Relaxed structures from a DFT study of As on O's site in Sc2O3 (Ia-3)

They can include metastable forms and reference structures, such as a clean host or a free molecule. Learned potentials proposed many of the starting structures, and made any amorphous part.

A periodic cell (AsO95Sc64, charge +3), relaxed in r2SCAN:
160
Lattice="-9.8336 -9.8336 0 -9.8336 0 -9.8336 0 -9.8336 -9.8336" pbc="T T T"
O -11.244 -11.126 -18.737
O -13.826 -13.338 -18.364
O -16.044 -15.67 -18.25
Sc -12.664 -14.734 -17.191
Sc -11.948 -9.868 -17.218
Sc -9.798 -7.329 -16.86
Sc -14.767 -12.267 -16.847
O -8.385 -8.795 -16.232
O -15.571 -18.274 -16.096
O -16.041 -13.782 -16.124
O -10.773 -11.285 -16.103
O -13.457 -10.752 -16.13
O -13.83 -16.106 -16.03
O -18.275 -16.008 -15.662
O -13.349 -13.431 -15.674
Sc -8.898 -10.666 -15.594
O -11.189 -8.604 -15.53
Sc -16.998 -17.446 -14.954
Sc -12.308 -11.931 -14.772
Sc -12.324 -16.849 -14.737
Sc -14.738 -14.694 -14.725
Sc -9.864 -14.74 -14.741
Sc -17.222 -12.601 -14.729
Sc -4.952 -9.862 -14.729
As -10.296 -9.161 -14.013
O -13.451 -18.381 -13.805
O -16.13 -15.996 -13.828
O -11.218 -13.403 -13.78
O -13.394 -8.522 -13.815
O -8.313 -11.255 -13.727
O -10.791 -16.117 -13.453
O -13.782 -11.211 -13.455
O -15.703 -13.327 -13.447
O -11.106 -10.682 -13.378
O -6.416 -8.833 -13.445
O -10.721 -6.234 -13.44
O -13.478 -15.688 -13.329
O -8.537 -13.873 -13.334
O -18.396 -13.773 -13.344
Sc -14.781 -17.181 -12.633
Sc -9.792 -12.356 -12.613
Sc -16.888 -14.722 -12.292
Sc -11.954 -14.745 -12.268
Sc -12.699 -9.785 -12.262
Sc -2.832 -9.815 -12.27
Sc -11.946 -4.864 -12.29
Sc -7.646 -9.963 -12.225
Sc -9.851 -17.194 -11.92
Sc -14.751 -12.285 -11.941
Sc -4.904 -12.306 -11.911
Sc -9.99 -7.326 -11.877
O -11.137 -18.722 -11.176
O -8.553 -15.685 -11.196
O -13.472 -13.802 -11.212
O -16.043 -10.77 -11.224
O -6.189 -10.772 -11.206
O -8.584 -5.862 -11.25
O -10.773 -13.352 -11.106
O -8.895 -11.25 -11.095
O -11.175 -8.919 -11.136
O -13.819 -8.424 -11.12
O -4.006 -8.422 -11.11
O -5.889 -6.293 -11.132
O -10.78 -3.514 -11.113
O -18.738 -11.21 -11.048
O -8.476 -8.541 -10.989
O -16.162 -13.449 -10.764
O -13.35 -11.115 -10.78
O -3.535 -11.114 -10.765
O -11.264 -6.206 -10.769
O -11.243 -16.029 -10.749
O -6.315 -13.453 -10.749
Sc -14.718 -9.834 -9.876
Sc -7.397 -7.034 -9.873
Sc -9.834 -4.936 -9.858
Sc -7.386 -16.828 -9.823
Sc -9.851 -14.741 -9.812
Sc -4.925 -14.732 -9.813
Sc -12.301 -12.635 -9.818
Sc -7.382 -11.955 -9.778
Sc -17.202 -11.948 -9.827
Sc -9.852 -9.843 -9.815
Sc -4.912 -9.82 -9.795
Sc -0.01 -9.804 -9.798
Sc -12.302 -7.736 -9.79
Sc -2.48 -7.713 -9.812
Sc -4.928 -4.917 -9.837
Sc -12.323 -2.81 -9.841
O -16.077 -8.498 -8.971
O -8.456 -13.451 -8.873
O -11.239 -11.11 -8.882
O -6.35 -8.542 -8.915
O -13.348 -6.183 -8.891
O -3.549 -6.201 -8.884
O -8.459 -3.644 -8.91
O -15.662 -11.217 -8.571
O -8.902 -6.322 -8.56
O -8.902 -16.125 -8.516
O -13.83 -13.356 -8.533
O -5.869 -11.211 -8.526
O -10.766 -8.441 -8.517
O -0.966 -8.439 -8.457
O -6.234 -5.854 -8.454
O -11.155 -4.03 -8.481
O -11.136 -13.804 -8.421
O -8.562 -10.757 -8.425
O -13.458 -8.894 -8.442
O -3.64 -8.894 -8.417
O -8.562 -0.94 -8.249
Sc -14.694 -7.322 -7.768
Sc -9.908 -2.567 -7.84
Sc -9.859 -12.271 -7.703
Sc -4.945 -7.367 -7.717
Sc -16.699 -9.757 -7.528
Sc -7.722 -14.7 -7.362
Sc -11.963 -9.823 -7.35
Sc -7.052 -9.81 -7.355
Sc -7.725 -4.921 -7.392
Sc -2.81 -4.925 -7.371
Sc -9.851 -7.359 -7.012
Sc -4.932 -2.487 -7.035
O -13.545 -10.774 -6.297
O -8.571 -8.867 -6.286
O -1.291 -5.893 -6.293
O -11.14 -5.828 -6.291
O -6.182 -4.016 -6.298
O -8.899 -13.32 -6.192
O -10.813 -11.21 -6.186
O -5.881 -8.419 -6.199
O -3.962 -6.332 -6.19
O -8.875 -3.361 -6.173
O -8.453 -6.147 -5.856
O -3.525 -3.631 -5.856
O -6.528 -1.266 -5.878
O -6.323 -11.095 -5.842
O -11.261 -8.526 -5.834
Sc -9.84 -14.689 -4.91
Sc -12.319 -11.926 -4.905
Sc -9.858 -9.809 -4.891
Sc -4.941 -9.813 -4.909
Sc -7.399 -7.705 -4.899
Sc -2.475 -6.981 -4.861
Sc -4.878 -4.957 -4.912
Sc -7.261 -2.989 -4.834
O -6.309 -6.203 -3.966
O -1.413 -3.59 -3.969
O -8.464 -11.092 -3.94
O -8.914 -8.417 -3.6
O -5.787 -3.586 -3.583
O -4.03 -1.38 -3.613
O -11.156 -10.746 -3.503
O -6.226 -8.884 -3.509
O -3.609 -5.855 -3.506
Sc -9.85 -12.254 -2.783
Sc -4.94 -7.369 -2.799
Sc -7.738 -9.811 -2.431
Sc -7.011 -4.951 -2.41
O -3.634 -3.973 -1.379
O -5.855 -6.303 -1.266
O -8.46 -8.531 -0.89

A periodic cell (AsO47Sc32, charge +5), relaxed in r2SCAN:
80
Lattice="0 0 -9.8336 0 9.8336 0 9.8336 0 0" pbc="T T T"
Sc 4.923 0.017 -9.785
Sc 7.307 2.165 -9.811
Sc 9.831 4.957 -9.761
Sc 2.587 7.656 -9.713
Sc 0.037 0.1 -9.596
O 3.491 1.288 -8.936
O 6.328 3.646 -8.913
O 1.4 6.226 -8.894
O 8.469 8.616 -8.901
O 8.851 1.467 -8.554
O 0.956 3.519 -8.561
O 5.874 6.324 -8.555
O 6.19 0.966 -8.457
O 3.639 3.994 -8.461
O 3.997 8.437 -8.527
O 1.319 8.902 -8.463
O 8.544 5.887 -8.437
Sc 4.937 2.514 -7.759
Sc 9.823 7.337 -7.752
Sc 2.853 0.013 -7.395
Sc 7.653 0.015 -7.388
Sc 2.137 4.939 -7.386
Sc 7.037 4.923 -7.382
Sc 0.002 2.515 -7.028
Sc 4.926 7.348 -7.034
O 1.358 0.991 -6.264
O 4.043 1.401 -6.279
O 8.547 3.959 -6.315
O 3.641 5.866 -6.31
O 6.187 8.891 -6.318
O 5.868 3.529 -6.218
O 0.949 6.347 -6.216
O 8.832 8.365 -6.237
O 1.411 3.654 -5.887
O 6.324 6.209 -5.871
O 3.502 8.567 -5.869
O 8.502 1.221 -5.844
Sc 0.082 9.67 -5.275
Sc 2.671 2.255 -5.123
Sc 0.011 4.918 -4.988
Sc 7.295 7.678 -4.956
Sc 4.915 9.825 -4.984
Sc 7.378 2.774 -4.942
Sc 4.954 4.938 -4.933
Sc 2.497 7.025 -4.946
O 6.242 1.29 -3.993
O 3.567 3.676 -4.005
O 8.44 6.207 -3.988
O 1.358 8.619 -3.951
O 8.994 3.467 -3.657
O 3.51 1.04 -3.62
O 1.317 5.825 -3.568
O 3.994 6.325 -3.633
O 5.808 8.444 -3.647
O 6.256 3.969 -3.546
O 8.489 8.911 -3.442
Sc 4.922 2.535 -2.83
Sc 0.009 7.144 -2.849
As 9.61 0.15 -2.621
Sc 2.858 4.948 -2.474
Sc 7.696 4.93 -2.465
Sc 6.742 9.828 -2.457
Sc 2.375 9.808 -2.449
Sc 4.94 7.311 -2.104
Sc 0.04 2.783 -2.019
O 8.502 0.88 -1.472
O 0.51 8.78 -1.518
O 1.32 4.116 -1.351
O 6.24 5.861 -1.397
O 5.812 1.405 -1.287
O 3.991 3.556 -1.31
O 8.936 6.307 -1.286
O 3.592 8.83 -1.343
O 1.381 1.355 -1.156
O 8.451 3.633 -0.937
O 3.551 6.212 -0.929
O 6.255 8.548 -0.929
Sc 2.501 2.847 -0.012
Sc 4.94 4.935 0.001
Sc 7.382 7.061 0

A periodic cell (AsO47Sc32, charge +5), relaxed in r2SCAN:
80
Lattice="0 0 -9.8336 0 9.8336 0 9.8336 0 0" pbc="T T T"
Sc 7.347 2.085 -9.786
Sc 9.789 4.945 -9.818
Sc 2.469 7.671 -9.761
Sc 9.771 9.74 -9.817
Sc 4.919 9.811 -9.822
Sc 4.96 4.983 -9.738
Sc 2.364 2.765 -9.622
O 3.448 1.246 -8.889
O 6.289 3.621 -8.899
O 1.365 6.192 -8.908
O 8.438 8.538 -8.922
O 8.926 1.352 -8.56
O 6.188 0.924 -8.457
O 0.867 3.525 -8.528
O 3.595 3.939 -8.507
O 8.524 5.849 -8.45
O 5.838 6.302 -8.548
O 3.963 8.436 -8.528
O 1.266 8.894 -8.425
Sc 4.944 2.452 -7.762
Sc 9.806 7.336 -7.74
Sc 7.034 4.906 -7.365
Sc 2.087 4.962 -7.392
Sc 2.785 9.779 -7.365
Sc 7.689 9.816 -7.408
Sc 9.789 2.446 -7.008
Sc 4.903 7.366 -7.03
O 4.05 1.351 -6.252
O 8.53 3.952 -6.3
O 3.613 5.853 -6.332
O 6.188 8.886 -6.307
O 1.306 0.979 -6.157
O 5.812 3.527 -6.217
O 0.914 6.31 -6.217
O 8.845 8.394 -6.241
O 8.42 1.244 -5.875
O 1.397 3.661 -5.903
O 6.301 6.2 -5.875
O 3.522 8.547 -5.837
Sc 2.63 2.251 -5.236
Sc 9.74 9.685 -5.063
Sc 7.355 2.785 -4.981
Sc 2.434 7.036 -4.979
Sc 4.964 9.768 -4.975
Sc 9.814 4.922 -4.937
Sc 4.935 4.964 -4.946
Sc 7.34 7.687 -4.92
O 6.266 1.262 -3.996
O 3.544 3.68 -3.963
O 8.429 6.191 -3.987
O 1.349 8.59 -4.016
O 8.907 3.432 -3.657
O 6.235 3.992 -3.559
O 3.945 6.372 -3.641
O 5.848 8.432 -3.63
O 8.54 8.919 -3.558
O 1.259 5.906 -3.531
O 3.402 1.117 -3.428
Sc 5.131 2.47 -2.846
Sc 9.764 7.373 -2.813
As 2.307 2.466 -2.604
Sc 7.7 4.958 -2.479
Sc 2.77 5.16 -2.486
Sc 7.021 9.801 -2.459
Sc 2.219 9.46 -2.439
Sc 4.987 7.336 -2.11
Sc 9.544 2.542 -2.025
O 3.577 3.13 -1.522
O 8.544 0.918 -1.377
O 1.525 1.309 -1.351
O 1.232 3.931 -1.396
O 6.189 5.8 -1.378
O 3.684 8.788 -1.374
O 5.855 1.415 -1.288
O 8.87 6.317 -1.298
O 0.97 8.384 -1.264
O 8.35 3.652 -0.93
O 3.539 6.139 -0.912
O 6.319 8.54 -0.946
Sc 7.374 7.019 -0.006

A periodic cell (AsO47Sc32, charge +5), relaxed in r2SCAN:
80
Lattice="0 0 -9.8336 0 9.8336 0 9.8336 0 0" pbc="T T T"
Sc 7.306 2.08 -9.818
Sc 9.829 4.987 -9.8
Sc 2.507 7.715 -9.825
Sc 0.03 9.787 -9.832
O 3.52 1.28 -8.919
O 6.303 3.614 -8.906
O 1.423 6.229 -8.905
O 8.446 8.524 -8.946
O 5.849 6.303 -8.557
O 6.199 0.902 -8.472
O 0.998 3.562 -8.451
O 3.637 3.978 -8.457
O 3.987 8.437 -8.548
O 8.846 1.332 -8.445
O 8.549 5.856 -8.421
O 1.28 8.915 -8.394
Sc 4.941 2.457 -7.796
Sc 0 7.35 -7.785
Sc 2.194 5.034 -7.493
Sc 7.638 9.683 -7.525
Sc 7.003 4.921 -7.4
Sc 2.847 9.794 -7.398
Sc 9.786 2.505 -7.168
Sc 4.918 7.356 -7.04
O 4.141 1.307 -6.289
O 8.505 3.926 -6.31
O 3.632 5.835 -6.295
O 8.829 8.369 -6.284
O 6.207 8.875 -6.303
O 5.779 3.538 -6.219
O 0.954 6.285 -6.235
O 1.368 0.974 -6.131
O 6.324 6.199 -5.865
O 3.518 8.517 -5.86
O 8.807 1.454 -5.388
O 1.092 3.397 -5.403
Sc 2.866 2.135 -5.08
Sc 0.108 9.427 -5.086
Sc 9.719 5.14 -4.976
Sc 7.167 2.837 -4.946
Sc 4.942 4.979 -4.896
Sc 2.511 6.997 -4.896
Sc 7.322 7.7 -4.896
Sc 4.934 9.742 -4.91
As 0.23 2.215 -4.396
O 6.279 1.272 -4.014
O 3.57 3.662 -4.004
O 8.38 6.185 -3.913
O 1.463 8.556 -3.919
O 3.527 0.984 -3.579
O 8.99 3.391 -3.594
O 3.974 6.314 -3.614
O 5.881 8.429 -3.616
O 8.621 8.892 -3.585
O 6.259 3.958 -3.518
O 1.24 5.86 -3.549
Sc 4.924 2.46 -2.772
Sc 0.008 7.367 -2.733
Sc 2.784 4.932 -2.454
Sc 7.063 9.822 -2.468
Sc 7.681 4.955 -2.376
Sc 2.207 9.748 -2.38
Sc 4.938 7.357 -2.106
Sc 9.777 2.533 -1.747
O 6.205 5.844 -1.396
O 3.656 8.877 -1.402
O 8.552 0.944 -1.337
O 5.863 1.376 -1.311
O 3.968 3.528 -1.306
O 1.281 4.008 -1.315
O 8.891 6.309 -1.259
O 0.973 8.429 -1.249
O 1.403 1.289 -1.029
O 6.325 8.542 -0.956
O 3.528 6.203 -0.944
O 8.419 3.658 -0.843
Sc 2.519 2.808 -0.007
Sc 4.914 4.921 -0.012
Sc 7.344 7.018 -0.004
Sc 4.929 9.814 -0.019

A periodic cell (AsO47Sc32, charge +5), relaxed in HSE06:
80
Lattice="0 0 -9.8336 0 9.8336 0 9.8336 0 0" pbc="T T T"
Sc 4.963 0.003 -9.815
Sc 9.81 0.017 -9.784
Sc 7.361 2.102 -9.766
Sc 2.49 7.691 -9.796
O 3.58 1.346 -8.983
O 6.315 3.634 -8.885
O 1.365 6.202 -8.911
O 8.432 8.522 -8.93
O 0.963 3.526 -8.538
O 8.503 5.763 -8.494
O 5.859 6.301 -8.533
O 3.987 8.468 -8.525
O 6.227 0.927 -8.422
O 8.888 1.343 -8.381
O 3.629 3.997 -8.447
O 1.259 8.903 -8.197
Sc 9.706 7.208 -7.877
Sc 4.984 2.518 -7.761
Sc 3.006 0.135 -7.511
Sc 2.15 4.948 -7.422
Sc 7.038 4.88 -7.362
Sc 7.7 9.74 -7.405
Sc 4.953 7.333 -7.078
Sc 0.093 2.515 -7.011
O 1.466 1.061 -6.348
O 4.106 1.398 -6.254
O 8.57 3.909 -6.256
O 3.692 5.839 -6.307
O 8.846 8.34 -6.299
O 6.127 8.89 -6.285
O 5.908 3.514 -6.185
O 0.989 6.554 -6.193
Sc 0.916 8.972 -6.062
O 6.347 6.213 -5.87
O 1.431 3.746 -5.844
O 3.186 8.606 -5.791
O 8.74 1.068 -5.447
Sc 2.7 2.255 -5.108
Sc 7.364 2.826 -4.852
Sc 5.021 4.914 -4.893
Sc 9.827 4.984 -4.901
Sc 2.644 6.844 -4.937
Sc 7.317 7.723 -4.94
Sc 4.885 9.826 -4.872
O 6.243 1.295 -3.965
O 3.582 3.687 -3.99
O 0.983 9.174 -4.023
As 9.424 0.537 -3.907
O 8.456 6.281 -3.939
O 3.447 1.045 -3.576
O 8.984 3.56 -3.599
O 4.056 6.277 -3.604
O 5.815 8.468 -3.608
O 6.273 3.957 -3.52
O 1.323 6.05 -3.51
O 8.422 9.007 -3.471
Sc 4.897 2.509 -2.79
Sc 9.798 7.351 -2.711
Sc 6.861 0.034 -2.352
Sc 2.82 4.949 -2.431
Sc 7.725 4.95 -2.443
Sc 2.228 0.012 -2.286
Sc 4.936 7.35 -2.088
Sc 9.729 2.573 -1.973
O 1.276 4.007 -1.403
O 6.215 5.852 -1.387
O 3.652 8.895 -1.365
O 8.5 0.93 -1.29
O 5.818 1.42 -1.258
O 3.963 3.575 -1.305
O 8.901 6.315 -1.278
O 0.981 8.469 -1.249
O 1.366 1.331 -1.044
O 8.425 3.634 -0.908
O 3.53 6.23 -0.919
O 6.282 8.532 -0.917
Sc 2.483 2.857 -0.026
Sc 0.011 4.896 -0.009
Sc 4.926 4.919 -0.002
Sc 7.328 6.999 -0.02

A periodic cell (AsO47Sc32, charge +4, net moment 1 μB), relaxed in HSE06:
80
Lattice="0 0 -9.8336 0 9.8336 0 9.8336 0 0" pbc="T T T"
Sc 9.82 0.014 -9.808
Sc 7.357 2.111 -9.781
Sc 4.917 4.931 -9.824
Sc 2.487 7.69 -9.782
O 3.563 1.334 -8.982
O 6.31 3.644 -8.89
O 1.368 6.207 -8.887
O 8.438 8.54 -8.92
O 0.95 3.528 -8.537
O 8.508 5.809 -8.48
O 5.843 6.321 -8.529
O 3.995 8.476 -8.547
O 6.218 0.94 -8.439
O 8.89 1.372 -8.44
O 3.616 3.997 -8.441
O 1.265 8.909 -8.197
Sc 4.965 2.52 -7.772
Sc 9.735 7.266 -7.849
Sc 2.965 0.102 -7.514
Sc 7.018 4.921 -7.373
Sc 2.146 4.964 -7.394
Sc 7.705 9.782 -7.404
Sc 0.047 2.527 -7.03
Sc 4.905 7.361 -7.046
O 1.403 1.028 -6.293
O 4.076 1.408 -6.27
O 8.545 3.957 -6.279
O 3.657 5.859 -6.272
O 8.883 8.409 -6.27
O 6.148 8.9 -6.296
O 5.859 3.555 -6.199
O 0.973 6.542 -6.165
O 1.41 3.717 -5.861
O 6.328 6.231 -5.86
O 3.298 8.59 -5.869
Sc 0.968 8.934 -5.838
O 8.437 1.235 -5.64
Sc 2.679 2.244 -5.112
Sc 7.334 7.732 -4.952
Sc 7.301 2.892 -4.876
Sc 4.975 4.943 -4.897
Sc 9.831 4.972 -4.913
Sc 4.886 9.827 -4.9
Sc 2.593 6.889 -4.813
As 9.308 0.649 -4.216
O 6.212 1.318 -3.967
O 3.566 3.671 -3.989
O 8.469 6.293 -3.946
O 1.446 8.503 -3.907
O 3.424 1.017 -3.602
O 8.955 3.554 -3.612
O 4.043 6.273 -3.57
O 5.845 8.471 -3.618
O 8.495 9.055 -3.576
O 6.232 3.991 -3.505
O 1.309 5.848 -3.501
Sc 4.879 2.498 -2.794
Sc 0.056 7.33 -2.761
Sc 6.908 0.053 -2.386
Sc 2.82 4.909 -2.412
Sc 7.724 4.974 -2.441
Sc 2.208 9.729 -2.363
Sc 4.946 7.36 -2.082
Sc 9.717 2.559 -1.994
O 1.267 3.985 -1.375
O 6.216 5.864 -1.375
O 3.654 8.884 -1.373
O 8.506 0.938 -1.318
O 5.829 1.415 -1.276
O 3.962 3.552 -1.286
O 8.907 6.316 -1.282
O 0.966 8.436 -1.2
O 1.359 1.305 -1.112
O 8.427 3.638 -0.919
O 3.526 6.223 -0.911
O 6.304 8.552 -0.938
Sc 4.959 0.007 0
Sc 2.459 2.833 -0.029
Sc 0.004 4.917 0.001
Sc 7.346 7.018 -0.014

A periodic cell (AsO47Sc32, charge +3), relaxed in HSE06:
80
Lattice="0 0 -9.8336 0 9.8336 0 9.8336 0 0" pbc="T T T"
Sc 9.823 0.013 -9.79
Sc 7.361 2.109 -9.766
Sc 4.919 4.934 -9.821
Sc 2.486 7.695 -9.781
O 3.564 1.329 -8.985
O 6.31 3.651 -8.878
O 1.379 6.205 -8.886
O 8.442 8.543 -8.899
O 4.007 8.466 -8.551
O 0.949 3.53 -8.535
O 8.523 5.819 -8.466
O 5.852 6.322 -8.523
O 6.219 0.941 -8.432
O 8.893 1.382 -8.431
O 3.617 3.993 -8.44
O 1.275 8.91 -8.234
Sc 4.968 2.519 -7.763
Sc 9.765 7.287 -7.821
Sc 2.96 0.086 -7.512
Sc 7.029 4.922 -7.36
Sc 2.143 4.96 -7.389
Sc 7.715 9.8 -7.376
Sc 0.043 2.52 -7.021
Sc 4.916 7.364 -7.038
O 1.442 1.06 -6.364
O 4.085 1.407 -6.267
O 8.55 3.963 -6.27
O 3.669 5.854 -6.281
O 8.883 8.404 -6.258
O 6.154 8.902 -6.291
O 5.876 3.548 -6.188
O 0.974 6.506 -6.163
O 1.413 3.714 -5.853
O 3.316 8.596 -5.864
O 6.336 6.233 -5.85
O 8.43 1.245 -5.69
Sc 0.906 9.052 -5.714
Sc 2.678 2.241 -5.119
Sc 4.989 4.936 -4.893
Sc -0.001 4.985 -4.908
Sc 7.351 7.746 -4.934
Sc 4.882 9.822 -4.9
Sc 7.346 2.864 -4.848
Sc 2.587 6.89 -4.826
As 9.292 0.697 -4.163
O 6.181 1.316 -3.972
O 3.569 3.67 -3.992
O 8.467 6.302 -3.942
O 1.51 8.453 -3.87
O 3.41 1.017 -3.605
O 8.955 3.635 -3.596
O 4.048 6.274 -3.574
O 5.85 8.477 -3.615
O 6.234 3.984 -3.491
O 1.312 5.84 -3.501
O 8.523 8.999 -3.529
Sc 4.88 2.496 -2.795
Sc 0.052 7.344 -2.761
Sc 6.956 0.074 -2.411
Sc 2.815 4.91 -2.415
Sc 7.731 4.983 -2.442
Sc 2.201 9.724 -2.365
Sc 4.952 7.369 -2.083
Sc 9.674 2.527 -2.021
O 1.261 3.976 -1.381
O 6.216 5.873 -1.366
O 3.658 8.889 -1.371
O 5.837 1.422 -1.278
O 3.96 3.553 -1.283
O 8.91 6.319 -1.274
O 8.495 0.927 -1.242
O 0.966 8.436 -1.196
O 1.348 1.306 -1.121
O 8.416 3.635 -0.918
O 3.528 6.225 -0.913
O 6.318 8.56 -0.943
Sc 4.971 0.01 -0.006
Sc 2.45 2.828 -0.034
Sc 0.005 4.914 0
Sc 7.358 7.029 -0.003

A periodic cell (AsO47Sc32, charge +2, net moment 1 μB), relaxed in HSE06:
80
Lattice="0 0 -9.8336 0 9.8336 0 9.8336 0 0" pbc="T T T"
Sc 9.827 0.016 -9.787
Sc 7.373 2.112 -9.783
Sc 4.928 4.937 -9.822
Sc 2.486 7.705 -9.785
O 3.568 1.335 -8.968
O 6.313 3.654 -8.878
O 1.379 6.204 -8.891
O 8.448 8.545 -8.901
O 4.008 8.475 -8.552
O 8.91 1.394 -8.493
O 0.955 3.541 -8.539
O 8.523 5.822 -8.477
O 5.856 6.33 -8.523
O 6.216 0.954 -8.442
O 3.623 3.999 -8.444
O 1.276 8.901 -8.247
Sc 9.767 7.291 -7.817
Sc 4.965 2.517 -7.749
Sc 2.94 0.085 -7.497
Sc 7.711 0.006 -7.369
Sc 7.033 4.933 -7.353
Sc 2.14 4.952 -7.389
Sc 0.006 2.514 -7.022
Sc 4.925 7.378 -7.029
O 1.419 1.05 -6.357
O 4.052 1.422 -6.25
O 8.559 4.023 -6.273
O 3.674 5.854 -6.286
O 8.851 8.392 -6.257
O 6.159 8.912 -6.281
O 5.882 3.553 -6.194
O 0.981 6.499 -6.169
O 8.401 1.365 -5.901
O 1.409 3.708 -5.861
O 3.346 8.593 -5.871
O 6.333 6.244 -5.841
Sc 0.84 9.073 -5.678
Sc 2.619 2.223 -5.076
Sc 7.376 2.832 -4.863
Sc 4.995 4.926 -4.894
Sc 0.001 4.984 -4.909
Sc 7.367 7.742 -4.899
Sc 4.871 9.827 -4.898
Sc 2.588 6.902 -4.838
As 9.248 0.671 -4.09
O 6.159 1.317 -3.993
O 3.564 3.665 -3.99
O 8.467 6.262 -3.947
O 1.513 8.441 -3.875
O 3.43 1.009 -3.586
O 8.967 3.621 -3.605
O 4.056 6.276 -3.578
O 5.849 8.483 -3.617
O 6.237 3.977 -3.492
O 1.33 5.83 -3.513
O 8.559 8.845 -3.354
Sc 4.882 2.486 -2.805
Sc 0.056 7.327 -2.734
Sc 6.985 0.079 -2.438
Sc 2.823 4.914 -2.421
Sc 7.738 4.96 -2.448
Sc 2.161 9.749 -2.381
Sc 4.95 7.384 -2.086
Sc 9.705 2.503 -2.026
O 1.278 3.976 -1.385
O 6.219 5.879 -1.371
O 3.646 8.901 -1.376
O 5.847 1.425 -1.291
O 3.967 3.556 -1.283
O 8.909 6.299 -1.267
O 8.505 0.926 -1.248
O 0.974 8.43 -1.192
O 1.363 1.305 -1.063
O 8.421 3.629 -0.928
O 3.535 6.231 -0.913
O 6.312 8.564 -0.943
Sc 4.967 0.02 -0.019
Sc 2.448 2.828 -0.025
Sc 0.004 4.897 -0.004
Sc 7.364 7.039 -0.009

A periodic cell (AsO47Sc32, charge +1), relaxed in HSE06:
80
Lattice="0 0 -9.8336 0 9.8336 0 9.8336 0 0" pbc="T T T"
Sc 7.307 2.066 -9.789
Sc 2.5 2.827 -9.786
Sc 0.002 4.982 -9.766
Sc 7.357 7.013 -9.826
Sc 2.457 7.709 -9.832
Sc 9.808 9.763 -9.782
O 3.543 1.286 -8.897
O 6.291 3.607 -8.862
O 1.383 6.227 -8.882
O 8.436 8.506 -8.897
O 8.893 1.382 -8.556
O 0.919 3.516 -8.558
O 3.976 8.416 -8.564
O 6.184 0.907 -8.466
O 5.862 6.279 -8.542
O 3.642 3.975 -8.44
O 8.539 5.853 -8.402
O 1.284 8.859 -8.429
Sc 4.939 2.445 -7.748
Sc 9.825 7.351 -7.722
Sc 7.036 4.892 -7.356
Sc 2.154 4.966 -7.41
Sc 2.825 9.805 -7.395
Sc 7.653 9.781 -7.407
Sc 0.015 2.421 -7.023
Sc 4.914 7.356 -7.035
O 1.331 0.91 -6.354
O 4.066 1.336 -6.262
O 3.646 5.863 -6.285
O 6.171 8.855 -6.292
O 5.864 3.502 -6.191
O 8.569 3.932 -6.236
O 0.951 6.335 -6.183
O 8.807 8.35 -6.244
O 8.341 1.2 -5.975
O 1.502 3.704 -6
O 6.319 6.18 -5.868
O 3.514 8.525 -5.867
Sc 2.663 2.283 -5.132
Sc 9.765 9.675 -5.082
Sc 7.344 2.728 -4.949
Sc 0.071 4.928 -4.941
Sc 4.968 4.942 -4.892
Sc 2.484 7.036 -4.901
Sc 7.336 7.674 -4.899
Sc 4.887 9.788 -4.907
O 6.261 1.257 -3.971
O 3.613 3.665 -4
O 8.46 6.126 -3.97
O 1.373 8.632 -3.969
As 0.455 2.042 -3.865
O 3.494 0.986 -3.586
O 3.981 6.304 -3.611
O 5.838 8.424 -3.614
O 8.518 8.83 -3.562
O 8.995 3.374 -3.543
O 6.282 3.933 -3.524
O 1.302 5.875 -3.523
Sc 4.909 2.446 -2.813
Sc 9.822 7.372 -2.803
Sc 7.034 9.818 -2.458
Sc 2.799 4.893 -2.449
Sc 7.719 4.916 -2.409
Sc 2.123 9.815 -2.384
Sc 4.914 7.356 -2.099
Sc 9.793 2.497 -1.572
O 6.21 5.84 -1.4
O 3.608 8.892 -1.41
O 8.486 0.899 -1.284
O 5.824 1.367 -1.3
O 3.979 3.521 -1.297
O 1.303 4.048 -1.271
O 8.881 6.322 -1.277
O 0.943 8.427 -1.284
O 1.405 1.256 -0.851
O 3.532 6.196 -0.931
O 6.292 8.524 -0.939
O 8.355 3.694 -0.817
Sc 4.927 4.909 -0.002
Sc 4.903 9.816 -0.015
